Relaxed structures: SrCuGe3

In SrCuGe3, every Ge atom was replaced by Si, Ga or Sn. Each began in the structure of SrCuGe3, and the atoms and the lattice relaxed within its symmetry.

SrCuGe3 (I4mm), relaxed in r2SCAN (our DFT code):
{"group": "I4mm", "cell": {"a": 4.461, "c": 10.026}, "sites": [["Cu", "2a", 0, 0, 0.6417], ["Ge", "2a", 0, 0, 0.3975], ["Ge", "4b", 0, 0.5, 0.2515], ["Sr", "2a", 0, 0, 0]]}

SrCuGe3 (I4mm), relaxed in LDA (Quantum ESPRESSO):
{"group": "I4mm", "cell": {"a": 4.387, "c": 9.798}, "sites": [["Cu", "2a", 0, 0, 0.6422], ["Ge", "2a", 0, 0, 0.399], ["Ge", "4b", 0, 0.5, 0.2509], ["Sr", "2a", 0, 0, 0.9991]]}

SrCuGe3 (I4mm), relaxed in OFR2 (VASP):
{"group": "I4mm", "cell": {"a": 4.433, "c": 9.931}, "sites": [["Cu", "2a", 0, 0, 0.6418], ["Ge", "2a", 0, 0, 0.398], ["Ge", "4b", 0, 0.5, 0.2513], ["Sr", "2a", 0, 0, 0.9998]]}

SrCuGe3 (I4mm), relaxed in rSCAN (VASP):
{"group": "I4mm", "cell": {"a": 4.461, "c": 10.024}, "sites": [["Cu", "2a", 0, 0, 0.6416], ["Ge", "2a", 0, 0, 0.3973], ["Ge", "4b", 0, 0.5, 0.2515], ["Sr", "2a", 0, 0, 0.0002]]}

SrCuGe3 (I4mm), relaxed in vdW-DF-C09 (SIESTA):
{"group": "I4mm", "cell": {"a": 4.478, "c": 9.949}, "sites": [["Cu", "2a", 0, 0, 0.6419], ["Ge", "2a", 0, 0, 0.3991], ["Ge", "4b", 0, 0.5, 0.2507], ["Sr", "2a", 0, 0, 0.9999]]}

SrCuSi3 (I4mm), relaxed in OFR2 (VASP):
{"group": "I4mm", "cell": {"a": 4.257, "c": 9.791}, "sites": [["Cu", "2a", 0, 0, 0.6384], ["Si", "2a", 0, 0, 0.3907], ["Si", "4b", 0, 0.5, 0.2549], ["Sr", "2a", 0, 0, 0.0033]]}

SrCuSi3 (I4mm), relaxed in rSCAN (VASP):
{"group": "I4mm", "cell": {"a": 4.264, "c": 9.848}, "sites": [["Cu", "2a", 0, 0, 0.6385], ["Si", "2a", 0, 0, 0.3895], ["Si", "4b", 0, 0.5, 0.2553], ["Sr", "2a", 0, 0, 0.0036]]}

SrCuGa3 (I4mm), relaxed in PBEsol (our DFT code):
{"group": "I4mm", "cell": {"a": 4.258, "c": 10.579}, "sites": [["Cu", "2a", 0, 0, 0.6319], ["Ga", "2a", 0, 0, 0.4013], ["Ga", "4b", 0, 0.5, 0.2513], ["Sr", "2a", 0, 0, 0.0064]]}

SrCuGa3 (I4mm), relaxed in OFR2 (VASP):
{"group": "I4mm", "cell": {"a": 4.251, "c": 10.57}, "sites": [["Cu", "2a", 0, 0, 0.6319], ["Ga", "2a", 0, 0, 0.4002], ["Ga", "4b", 0, 0.5, 0.2517], ["Sr", "2a", 0, 0, 0.0067]]}

SrCuGa3 (I4mm), relaxed in HSE06 (our DFT code):
{"group": "I4mm", "cell": {"a": 4.271, "c": 10.97}, "sites": [["Cu", "2a", 0, 0, 0.6286], ["Ga", "2a", 0, 0, 0.3999], ["Ga", "4b", 0, 0.5, 0.2525], ["Sr", "2a", 0, 0, 0.0087]]}

SrCuSn3 (I4mm), relaxed in PBEsol (our DFT code):
{"group": "I4mm", "cell": {"a": 4.846, "c": 10.735}, "sites": [["Cu", "2a", 0, 0, 0.6477], ["Sn", "2a", 0, 0, 0.4113], ["Sn", "4b", 0, 0.5, 0.2449], ["Sr", "2a", 0, 0, 0.9934]]}

SrCuSn3 (I4mm), relaxed in LDA (Quantum ESPRESSO):
{"group": "I4mm", "cell": {"a": 4.792, "c": 10.576}, "sites": [["Cu", "2a", 0, 0, 0.6484], ["Sn", "2a", 0, 0, 0.4119], ["Sn", "4b", 0, 0.5, 0.2445], ["Sr", "2a", 0, 0, 0.9928]]}

SrCuSn3 (I4mm), relaxed in OFR2 (VASP):
{"group": "I4mm", "cell": {"a": 4.842, "c": 10.771}, "sites": [["Cu", "2a", 0, 0, 0.6467], ["Sn", "2a", 0, 0, 0.4105], ["Sn", "4b", 0, 0.5, 0.2453], ["Sr", "2a", 0, 0, 0.9944]]}

SrCuSn3 (I4mm), relaxed in rSCAN (VASP):
{"group": "I4mm", "cell": {"a": 4.885, "c": 10.889}, "sites": [["Cu", "2a", 0, 0, 0.6463], ["Sn", "2a", 0, 0, 0.4103], ["Sn", "4b", 0, 0.5, 0.2455], ["Sr", "2a", 0, 0, 0.9946]]}

SrCuSn3 (I4mm), relaxed in HSE06 (our DFT code):
{"group": "I4mm", "cell": {"a": 4.892, "c": 10.933}, "sites": [["Cu", "2a", 0, 0, 0.6448], ["Sn", "2a", 0, 0, 0.4089], ["Sn", "4b", 0, 0.5, 0.2462], ["Sr", "2a", 0, 0, 0.9962]]}

SrCuSn3 (I4mm), relaxed in vdW-DF-C09 (SIESTA):
{"group": "I4mm", "cell": {"a": 4.888, "c": 10.732}, "sites": [["Cu", "2a", 0, 0, 0.649], ["Sn", "2a", 0, 0, 0.4122], ["Sn", "4b", 0, 0.5, 0.244], ["Sr", "2a", 0, 0, 0.9931]]}

SrCuSn3 (I4mm), held on the lattice of SrCuGe3, relaxed in r2SCAN (our DFT code):
{"group": "I4mm", "cell": {"a": 4.462, "c": 10.025}, "sites": [["Cu", "2a", 0, 0, 0.6439], ["Sn", "2a", 0, 0, 0.4119], ["Sn", "4b", 0, 0.5, 0.2448], ["Sr", "2a", 0, 0, 0.9968]]}

SrCuSn3 (I4mm), held on the lattice of SrCuGe3, relaxed in PBEsol (our DFT code):
{"group": "I4mm", "cell": {"a": 4.431, "c": 9.93}, "sites": [["Cu", "2a", 0, 0, 0.645], ["Sn", "2a", 0, 0, 0.4126], ["Sn", "4b", 0, 0.5, 0.2443], ["Sr", "2a", 0, 0, 0.996]]}

SrCuSn3 (I4mm), held on the lattice of SrCuGe3, relaxed in OFR2 (VASP):
{"group": "I4mm", "cell": {"a": 4.434, "c": 9.93}, "sites": [["Cu", "2a", 0, 0, 0.6444], ["Sn", "2a", 0, 0, 0.4118], ["Sn", "4b", 0, 0.5, 0.2447], ["Sr", "2a", 0, 0, 0.9967]]}

SrCuSn3 (I4mm), held on the lattice of SrCuGe3, relaxed in rSCAN (VASP):
{"group": "I4mm", "cell": {"a": 4.461, "c": 10.026}, "sites": [["Cu", "2a", 0, 0, 0.644], ["Sn", "2a", 0, 0, 0.412], ["Sn", "4b", 0, 0.5, 0.2447], ["Sr", "2a", 0, 0, 0.9968]]}

SrCuSn3 (I4mm), held on the lattice of SrCuGe3, relaxed in HSE06 (our DFT code):
{"group": "I4mm", "cell": {"a": 4.466, "c": 10.116}, "sites": [["Cu", "2a", 0, 0, 0.6424], ["Sn", "2a", 0, 0, 0.4118], ["Sn", "4b", 0, 0.5, 0.2452], ["Sr", "2a", 0, 0, 0.9975]]}
